Relaxed structures: SrNbO3

Biaxial strain was applied to SrNbO3 in the (001) plane. Positive strain is tensile. Indices refer to the conventional cell of the ordered crystal (Pm-3m). The atoms and the rest of the lattice relaxed, so that the only stress is the imposed one.

SrNbO3 (Pm-3m), -1% biaxial strain in the (001) plane, relaxed in r2SCAN (VASP):
{"group": "P4/mmm", "cell": {"a": 3.998, "c": 4.065}, "sites": [["Nb", "1a", 0, 0, 0], ["O", "1b", 0, 0, 0.5], ["O", "2f", 0, 0.5, 0], ["Sr", "1d", 0.5, 0.5, 0.5]]}

SrNbO3 (Pm-3m), -1% biaxial strain in the (001) plane, relaxed in PBEsol (Quantum ESPRESSO):
{"group": "P4/mmm", "cell": {"a": 3.979, "c": 4.043}, "sites": [["Nb", "1a", 0, 0, 0], ["O", "1b", 0, 0, 0.5], ["O", "2f", 0, 0.5, 0], ["Sr", "1d", 0.5, 0.5, 0.5]]}

SrNbO3 (Pm-3m), +1% biaxial strain in the (001) plane, relaxed in r2SCAN (VASP):
{"group": "P4/mmm", "cell": {"a": 4.079, "c": 4.014}, "sites": [["Nb", "1a", 0, 0, 0], ["O", "1b", 0, 0, 0.5], ["O", "2f", 0, 0.5, 0], ["Sr", "1d", 0.5, 0.5, 0.5]]}

SrNbO3 (Pm-3m), +1% biaxial strain in the (001) plane, relaxed in PBEsol (Quantum ESPRESSO):
{"group": "P4/mmm", "cell": {"a": 4.059, "c": 3.996}, "sites": [["Nb", "1a", 0, 0, 0], ["O", "1b", 0, 0, 0.5], ["O", "2f", 0, 0.5, 0], ["Sr", "1d", 0.5, 0.5, 0.5]]}

SrNbO3 (Pm-3m), +2% biaxial strain in the (001) plane, relaxed in r2SCAN (VASP):
{"group": "P4/mmm", "cell": {"a": 4.119, "c": 3.992}, "sites": [["Nb", "1a", 0, 0, 0], ["O", "1b", 0, 0, 0.5], ["O", "2f", 0, 0.5, 0], ["Sr", "1d", 0.5, 0.5, 0.5]]}

SrNbO3 (Pm-3m), +2% biaxial strain in the (001) plane, relaxed in PBEsol (Quantum ESPRESSO):
{"group": "P4/mmm", "cell": {"a": 4.1, "c": 3.975}, "sites": [["Nb", "1a", 0, 0, 0], ["O", "1b", 0, 0, 0.5], ["O", "2f", 0, 0.5, 0], ["Sr", "1d", 0.5, 0.5, 0.5]]}

SrNbO3 (Pm-3m), +2% biaxial strain in the (001) plane, other dimensions held, relaxed in r2SCAN (VASP):
{"group": "P4/mmm", "cell": {"a": 4.119, "c": 4.039}, "sites": [["Nb", "1a", 0, 0, 0], ["O", "1b", 0, 0, 0.5], ["O", "2f", 0, 0.5, 0], ["Sr", "1d", 0.5, 0.5, 0.5]]}

SrNbO3 (Pm-3m), +2% biaxial strain in the (001) plane, other dimensions held, relaxed in PBEsol (Quantum ESPRESSO):
{"group": "P4/mmm", "cell": {"a": 4.1, "c": 4.019}, "sites": [["Nb", "1a", 0, 0, 0], ["O", "1b", 0, 0, 0.5], ["O", "2f", 0, 0.5, 0], ["Sr", "1d", 0.5, 0.5, 0.5]]}
